Relaxed structures from a DFT study of Ca on Si's site in SiC (F-43m)

They can include metastable forms, forms that only their symmetry keeps from distorting, and reference structures, such as a clean host or a free molecule. Many lattices were held, and may come from another functional.

A supercell with the defect (32 C, 1 Ca and 31 Si atoms, charge -1, net moment 1 μB), relaxed in r2SCAN:
64
Lattice="0 8.7081 0 -8.7081 0 0 0 0 8.7081" pbc="T T T"
Si -4.359 -0.001 0.002
Si -6.51 2.189 0.039
Si -2.239 2.24 0.011
Si -8.707 4.36 0.002
Si -4.362 4.363 0.007
Si -2.188 6.51 0.039
C -3.262 1.087 1.091
C -5.416 3.291 1.09
C -1.086 3.263 1.091
C -7.618 5.442 1.09
C -3.29 5.417 1.09
C -5.441 7.619 1.09
C -7.458 1.245 1.251
C -1.245 7.459 1.25
Si -6.521 0.025 2.187
Si -8.67 2.189 2.199
Si -4.358 2.179 2.183
Si -6.53 4.356 2.179
Si -2.178 4.359 2.183
Si -4.356 6.53 2.179
Si -0.025 6.522 2.187
Si -2.188 8.67 2.199
C -5.419 1.087 3.289
C -1.088 1.089 3.265
C -7.619 3.291 3.292
C -3.268 3.269 3.265
C -5.442 5.443 3.267
C -1.086 5.42 3.289
C -7.618 7.619 3.267
C -3.29 7.619 3.292
Si -8.707 -0.001 4.349
Si -2.18 2.181 4.34
Si -8.701 4.363 4.346
Si -4.362 8.702 4.346
Si -6.525 2.179 4.351
Si -4.356 4.357 4.353
Si -6.53 6.531 4.353
Si -2.178 6.526 4.351
C -7.618 1.087 5.446
C -3.299 1.101 5.41
C -5.444 3.269 5.441
C -1.1 3.3 5.41
C -7.619 5.417 5.419
C -3.268 5.445 5.441
C -5.417 7.62 5.419
C -1.086 7.618 5.446
Si -8.698 2.24 6.47
Si -4.369 2.181 6.529
Si -6.525 4.359 6.53
Si -2.18 4.369 6.529
Si -8.67 6.511 6.521
Si -4.358 6.526 6.53
Si -6.51 8.67 6.521
Si -2.239 8.698 6.47
C -1.363 1.364 7.345
C -7.458 7.459 7.464
C -5.443 1.089 7.62
C -7.618 3.263 7.622
C -3.299 3.3 7.609
C -5.419 5.42 7.623
C -1.088 5.444 7.62
C -3.262 7.618 7.622
Ca -0.089 0.09 8.62
Si -6.521 6.522 8.684

A supercell with the defect (108 C, 1 Ca and 107 Si atoms, charge -1, net moment 1 μB), relaxed in r2SCAN:
216
Lattice="0 13.0622 0 -13.0622 0 0 0 0 13.0622" pbc="T T T"
Si -4.354 0 0
Si -10.855 2.194 0.041
Si -6.535 2.178 0.002
Si -2.245 2.243 0.01
Si -8.692 4.37 0.003
Si -4.379 4.379 0.004
Si -0.001 4.353 0
Si -10.884 6.533 0
Si -6.533 6.533 0.002
Si -2.178 6.535 0.002
Si -13.06 8.716 0.002
Si -4.37 8.693 0.003
Si -6.533 10.884 0.001
Si -2.192 10.858 0.04
Si -8.716 13.059 0.003
C -7.619 1.09 1.09
C -3.266 1.087 1.091
C -9.757 3.306 1.091
C -5.446 3.269 1.092
C -1.088 3.264 1.091
C -11.973 5.442 1.089
C -3.269 5.445 1.092
C -7.609 5.453 1.091
C -9.793 7.616 1.092
C -5.452 7.609 1.091
C -1.09 7.619 1.09
C -11.973 9.795 1.09
C -7.616 9.793 1.092
C -3.305 9.758 1.09
C -9.796 11.972 1.09
C -5.442 11.973 1.089
C -11.802 1.256 1.261
C -1.253 11.808 1.254
Si -10.868 0.027 2.195
Si -6.533 -0.001 2.178
Si -13.023 2.193 2.207
Si -8.705 2.182 2.185
Si -4.356 2.176 2.182
Si -10.878 4.359 2.185
Si -6.532 4.358 2.181
Si -2.176 4.356 2.182
Si -8.706 6.533 2.179
Si -4.357 6.533 2.181
Si 0 6.533 2.178
Si -10.888 8.712 2.174
Si -6.532 8.706 2.179
Si -2.181 8.706 2.185
Si -8.712 10.888 2.174
Si -4.357 10.878 2.184
Si -0.029 10.871 2.192
Si -2.192 13.022 2.204
C -9.759 1.088 3.304
C -5.447 1.09 3.271
C -1.089 1.088 3.267
C -11.972 3.306 3.306
C -7.615 3.271 3.272
C -3.267 3.266 3.268
C -9.791 5.448 3.272
C -5.443 5.443 3.269
C -1.09 5.446 3.27
C -11.971 7.616 3.27
C -7.62 7.619 3.269
C -3.271 7.615 3.271
C -9.796 9.795 3.267
C -5.448 9.791 3.271
C -1.088 9.76 3.302
C -11.973 11.972 3.267
C -7.616 11.971 3.27
C -3.305 11.972 3.305
Si -10.888 10.888 4.35
Si -13.06 13.06 4.347
Si -8.694 0.001 4.368
Si -10.877 2.182 4.357
Si -6.532 2.179 4.357
Si -2.173 2.173 4.352
Si -13.059 4.37 4.37
Si -8.706 4.357 4.356
Si -4.355 4.355 4.354
Si -10.883 6.533 4.356
Si -6.532 6.532 4.355
Si -2.179 6.533 4.356
Si -8.709 8.709 4.353
Si -4.356 8.707 4.355
Si -0.002 8.695 4.367
Si -6.532 10.883 4.356
Si -2.181 10.877 4.356
Si -4.37 13.059 4.37
C -11.972 1.09 5.443
C -3.27 1.091 5.446
C -9.791 3.271 5.448
C -5.444 3.269 5.442
C -1.091 3.27 5.446
C -7.619 5.445 5.444
C -3.269 5.444 5.442
C -9.794 7.619 5.443
C -5.445 7.619 5.444
C -11.971 9.793 5.446
C -7.62 9.794 5.443
C -3.271 9.791 5.447
C -9.793 11.971 5.446
C -1.09 11.972 5.443
C -7.61 1.09 5.453
C -11.972 5.453 5.453
C -1.09 7.61 5.452
C -5.452 11.971 5.453
Si -10.884 0 6.529
Si -13.061 2.178 6.527
Si -8.706 2.179 6.53
Si -4.358 2.18 6.526
Si -10.881 4.358 6.53
Si -6.532 4.356 6.53
Si -2.18 4.359 6.526
Si -8.707 6.532 6.53
Si -4.356 6.533 6.529
Si 0.001 6.533 6.529
Si -10.883 8.706 6.529
Si -6.532 8.707 6.53
Si -2.179 8.706 6.529
Si -8.706 10.883 6.529
Si -4.357 10.881 6.529
Si 0 10.884 6.529
Si -6.533 13.06 6.529
Si -2.178 13.061 6.527
C -9.792 1.09 7.616
C -5.454 1.092 7.609
C -1.091 1.09 7.618
C -11.971 3.269 7.617
C -7.62 3.269 7.618
C -3.274 3.274 7.61
C -9.794 5.443 7.619
C -5.446 5.445 7.617
C -1.092 5.454 7.609
C -11.972 7.609 7.61
C -7.619 7.618 7.618
C -3.269 7.62 7.618
C -9.791 9.791 7.614
C -5.443 9.793 7.619
C -1.09 9.792 7.616
C -11.973 11.973 7.621
C -7.609 11.971 7.609
C -3.269 11.97 7.617
Si -0.001 0 8.709
Si -10.88 2.176 8.707
Si -6.536 2.18 8.704
Si -2.187 2.187 8.687
Si -13.058 4.379 8.683
Si -8.708 4.355 8.707
Si -4.359 4.359 8.703
Si -10.881 6.532 8.705
Si -6.532 6.533 8.706
Si -2.18 6.536 8.703
Si -13.059 8.692 8.692
Si -8.706 8.707 8.705
Si -4.355 8.708 8.707
Si -10.878 10.878 8.704
Si -6.532 10.881 8.704
Si -2.176 10.88 8.706
Si -8.692 13.059 8.692
Si -4.379 13.058 8.683
C -3.312 1.102 9.75
C -1.102 3.313 9.75
C -11.973 1.087 9.799
C -7.617 1.091 9.792
C -9.795 3.266 9.796
C -5.452 3.274 9.788
C -11.971 5.445 9.793
C -7.62 5.444 9.793
C -3.274 5.452 9.788
C -9.791 7.614 9.791
C -5.444 7.62 9.793
C -1.091 7.616 9.792
C -11.972 9.757 9.756
C -7.615 9.79 9.791
C -3.267 9.794 9.796
C -9.757 11.971 9.756
C -5.446 11.97 9.793
C -1.088 11.972 9.799
Si -13.054 2.245 10.817
Si -2.245 13.052 10.819
Si -8.711 2.173 10.889
Si -4.375 2.187 10.875
Si -10.88 4.356 10.886
Si -6.536 4.358 10.883
Si -2.187 4.375 10.875
Si -13.061 6.535 10.884
Si -8.706 6.532 10.883
Si -4.358 6.536 10.882
Si -10.877 8.705 10.88
Si -6.532 8.706 10.883
Si -2.173 8.71 10.889
Si -13.023 10.855 10.869
Si -8.705 10.877 10.88
Si -4.356 10.88 10.886
Si -10.855 13.021 10.868
Si -6.535 13.06 10.884
C -1.371 1.369 11.694
C -11.802 11.801 11.806
C -9.796 1.088 11.975
C -5.445 1.091 11.971
C -11.973 3.264 11.975
C -7.617 3.27 11.972
C -3.312 3.312 11.96
C -9.792 5.446 11.972
C -1.091 5.444 11.972
C -5.454 5.453 11.97
C -11.972 7.619 11.972
C -7.61 7.609 11.972
C -3.27 7.616 11.971
C -9.759 9.758 11.974
C -5.447 9.792 11.972
C -1.089 9.795 11.974
C -7.619 11.972 11.973
C -3.266 11.972 11.975
Ca -0.076 0.091 12.972
Si -10.868 10.867 13.035
Si -8.694 8.694 13.061

A supercell with the defect (32 C, 1 Ca and 31 Si atoms, charge -1, net moment 1 μB), relaxed in HSE06 with r2SCAN's correction to the forces for the k-mesh:
64
Lattice="0 8.6873 0 -8.6873 0 0 0 0 8.6873" pbc="T T T"
Si -4.349 0 0
Si -6.493 2.184 0.037
Si -2.236 2.239 0.012
Si -8.685 4.351 0
Si -4.352 4.354 0.005
Si -2.184 6.493 0.037
C -3.255 1.083 1.088
C -5.404 3.282 1.087
C -1.085 3.254 1.089
C -7.601 5.428 1.088
C -3.284 5.402 1.087
C -5.429 7.6 1.088
C -7.445 1.241 1.245
C -1.244 7.439 1.248
Si -6.506 0.027 2.179
Si -8.648 2.185 2.192
Si -4.348 2.175 2.176
Si -6.514 4.346 2.171
Si -2.173 4.35 2.176
Si -4.345 6.516 2.171
Si -0.023 6.506 2.181
Si -2.184 8.65 2.194
C -5.408 1.083 3.281
C -1.087 1.086 3.258
C -7.602 3.282 3.284
C -3.261 3.26 3.257
C -5.43 5.429 3.259
C -1.085 5.406 3.281
C -7.601 7.599 3.259
C -3.284 7.6 3.285
Si -8.685 0 4.337
Si -6.509 2.175 4.337
Si -2.174 2.176 4.328
Si -4.345 4.347 4.34
Si -8.68 4.354 4.334
Si -6.514 6.516 4.341
Si -2.173 6.511 4.338
Si -4.352 8.682 4.334
C -7.6 1.083 5.433
C -3.292 1.098 5.396
C -5.432 3.26 5.427
C -1.099 3.291 5.397
C -7.602 5.403 5.405
C -3.261 5.431 5.427
C -5.404 7.6 5.406
C -1.085 7.598 5.433
Si -8.672 2.238 6.449
Si -2.236 8.675 6.448
Si -4.358 2.176 6.511
Si -6.509 4.35 6.513
Si -2.174 4.36 6.511
Si -8.648 6.495 6.502
Si -4.348 6.511 6.513
Si -6.493 8.65 6.503
C -1.364 1.364 7.323
C -7.445 7.443 7.447
C -5.431 1.085 7.602
C -7.6 3.254 7.604
C -3.293 3.291 7.589
C -5.408 5.407 7.604
C -1.087 5.43 7.602
C -3.255 7.599 7.604
Ca -0.096 0.092 8.596
Si -6.506 6.508 8.66

A supercell with the defect (32 C, 1 Ca and 31 Si atoms, charge -1, net moment 1 μB), relaxed in PBEsol with r2SCAN's correction to the forces for the k-mesh:
64
Lattice="0 8.7165 0 -8.7165 0 0 0 0 8.7165" pbc="T T T"
Si -4.363 0 -0.001
Si -6.513 2.196 0.03
Si -2.236 2.234 0.003
Si -4.365 4.369 0.005
Si 0 4.364 0
Si -2.19 6.521 0.031
C -3.271 1.088 1.092
C -5.425 3.294 1.091
C -1.09 3.264 1.091
C -7.628 5.445 1.092
C -3.293 5.424 1.089
C -5.448 7.624 1.092
C -1.241 7.473 1.243
C -7.459 1.249 1.257
Si -6.524 0.018 2.192
Si -8.685 2.194 2.201
Si -4.363 2.182 2.181
Si -6.537 4.361 2.179
Si -2.181 4.364 2.181
Si -4.357 6.537 2.179
Si -0.023 6.53 2.186
Si -2.191 8.685 2.195
C -5.428 1.088 3.293
C -1.092 1.089 3.268
C -7.629 3.293 3.294
C -3.274 3.271 3.266
C -5.449 5.447 3.269
C -1.09 5.427 3.289
C -7.628 7.624 3.271
C -3.293 7.627 3.292
Si -2.183 2.184 4.344
Si -8.711 4.369 4.348
Si -4.365 8.711 4.348
Si 0 0 4.352
Si -6.535 2.182 4.353
Si -4.36 4.361 4.355
Si -6.537 6.537 4.356
Si -2.181 6.535 4.352
C -3.305 1.1 5.413
C -5.452 3.271 5.445
C -1.105 3.304 5.413
C -7.629 5.423 5.424
C -3.274 5.45 5.445
C -5.425 7.625 5.423
C -7.629 1.088 5.451
C -1.091 7.624 5.452
Si -4.37 2.184 6.532
Si 0 2.236 6.48
Si -6.535 4.363 6.534
Si -2.183 4.373 6.533
Si -8.685 6.516 6.523
Si -4.364 6.535 6.535
Si -6.514 8.687 6.52
Si -2.235 8.712 6.482
C -1.358 1.35 7.365
C -7.461 7.461 7.469
C -5.45 1.09 7.627
C -7.629 3.265 7.629
C -3.305 3.303 7.616
C -5.428 5.424 7.629
C -1.092 5.448 7.627
C -3.271 7.624 7.628
Ca -0.063 0.091 8.629
Si -6.525 6.525 8.697
